Relaxed structures: YRhZn4

In YRhZn4, every Rh atom was replaced by Co, Ni or Au. Each began in the structure of YRhZn4, and the atoms and the lattice relaxed within its symmetry.

YRhZn4 (F-43m), relaxed in WC (GPAW):
{"group": "F-43m", "cell": {"a": 7.146}, "sites": [["Rh", "4c", 0.25, 0.25, 0.25], ["Y", "4a", 0, 0, 0], ["Zn", "16e", 0.1237, 0.1237, 0.6237]]}

YRhZn4 (F-43m), relaxed in r2SCAN+rVV10 (VASP):
{"group": "F-43m", "cell": {"a": 7.16}, "sites": [["Rh", "4c", 0.25, 0.25, 0.25], ["Y", "4a", 0, 0, 0], ["Zn", "16e", 0.1236, 0.1236, 0.6236]]}

YRhZn4 (F-43m), relaxed in LDA (SIESTA):
{"group": "F-43m", "cell": {"a": 6.986}, "sites": [["Rh", "4c", 0.25, 0.25, 0.25], ["Y", "4a", 0, 0, 0], ["Zn", "16e", 0.1238, 0.1238, 0.6238]]}

YCoZn4 (F-43m), relaxed in PBEsol (VASP):
{"group": "F-43m", "cell": {"a": 7.098}, "sites": [["Co", "4c", 0.25, 0.25, 0.25], ["Y", "4a", 0, 0, 0], ["Zn", "16e", 0.1237, 0.1237, 0.6237]]}

YCoZn4 (F-43m), relaxed in WC (GPAW):
{"group": "F-43m", "cell": {"a": 7.101}, "sites": [["Co", "4c", 0.25, 0.25, 0.25], ["Y", "4a", 0, 0, 0], ["Zn", "16e", 0.1237, 0.1237, 0.6237]]}

YCoZn4 (F-43m), relaxed in r2SCAN+rVV10 (VASP):
{"group": "F-43m", "cell": {"a": 7.119}, "sites": [["Co", "4c", 0.25, 0.25, 0.25], ["Y", "4a", 0, 0, 0], ["Zn", "16e", 0.1236, 0.1236, 0.6236]]}

YNiZn4 (F-43m), unstable to distortion according to a learned potential, relaxed in PBEsol (VASP):
{"group": "F-43m", "cell": {"a": 7.168}, "sites": [["Ni", "4c", 0.25, 0.25, 0.25], ["Y", "4a", 0, 0, 0], ["Zn", "16e", 0.1239, 0.1239, 0.6239]]}

YNiZn4 (F-43m), unstable to distortion according to a learned potential, relaxed in WC (GPAW):
{"group": "F-43m", "cell": {"a": 7.171}, "sites": [["Ni", "4c", 0.25, 0.25, 0.25], ["Y", "4a", 0, 0, 0], ["Zn", "16e", 0.124, 0.124, 0.624]]}

YNiZn4 (F-43m), unstable to distortion according to a learned potential, relaxed in r2SCAN+rVV10 (VASP):
{"group": "F-43m", "cell": {"a": 7.19}, "sites": [["Ni", "4c", 0.25, 0.25, 0.25], ["Y", "4a", 0, 0, 0], ["Zn", "16e", 0.1238, 0.1238, 0.6238]]}

YAuZn4 (F-43m), unstable to distortion according to a learned potential, relaxed in PBEsol (VASP):
{"group": "F-43m", "cell": {"a": 7.356}, "sites": [["Au", "4c", 0.25, 0.25, 0.25], ["Y", "4a", 0, 0, 0], ["Zn", "16e", 0.125, 0.125, 0.625]]}

YAuZn4 (F-43m), unstable to distortion according to a learned potential, relaxed in WC (GPAW):
{"group": "F-43m", "cell": {"a": 7.364}, "sites": [["Au", "4c", 0.25, 0.25, 0.25], ["Y", "4a", 0, 0, 0], ["Zn", "16e", 0.125, 0.125, 0.625]]}

YAuZn4 (F-43m), unstable to distortion according to a learned potential, relaxed in r2SCAN+rVV10 (VASP):
{"group": "F-43m", "cell": {"a": 7.384}, "sites": [["Au", "4c", 0.25, 0.25, 0.25], ["Y", "4a", 0, 0, 0], ["Zn", "16e", 0.1251, 0.1251, 0.6251]]}

YAuZn4 (F-43m), unstable to distortion according to a learned potential, relaxed in LDA (SIESTA):
{"group": "F-43m", "cell": {"a": 7.166}, "sites": [["Au", "4c", 0.25, 0.25, 0.25], ["Y", "4a", 0, 0, 0], ["Zn", "16e", 0.1249, 0.1249, 0.6249]]}

YAuZn4 (F-43m), held on the lattice of YRhZn4, relaxed in r2SCAN (VASP):
{"group": "F-43m", "cell": {"a": 7.185}, "sites": [["Au", "4c", 0.25, 0.25, 0.25], ["Y", "4a", 0, 0, 0], ["Zn", "16e", 0.125, 0.125, 0.625]]}

YAuZn4 (F-43m), held on the lattice of YRhZn4, relaxed in PBEsol (VASP):
{"group": "F-43m", "cell": {"a": 7.134}, "sites": [["Au", "4c", 0.25, 0.25, 0.25], ["Y", "4a", 0, 0, 0], ["Zn", "16e", 0.1249, 0.1249, 0.6249]]}

YAuZn4 (F-43m), held on the lattice of YRhZn4, relaxed in WC (GPAW):
{"group": "F-43m", "cell": {"a": 7.146}, "sites": [["Au", "4c", 0.25, 0.25, 0.25], ["Y", "4a", 0, 0, 0], ["Zn", "16e", 0.125, 0.125, 0.625]]}

YAuZn4 (F-43m), held on the lattice of YRhZn4, relaxed in r2SCAN+rVV10 (VASP):
{"group": "F-43m", "cell": {"a": 7.16}, "sites": [["Au", "4c", 0.25, 0.25, 0.25], ["Y", "4a", 0, 0, 0], ["Zn", "16e", 0.125, 0.125, 0.625]]}
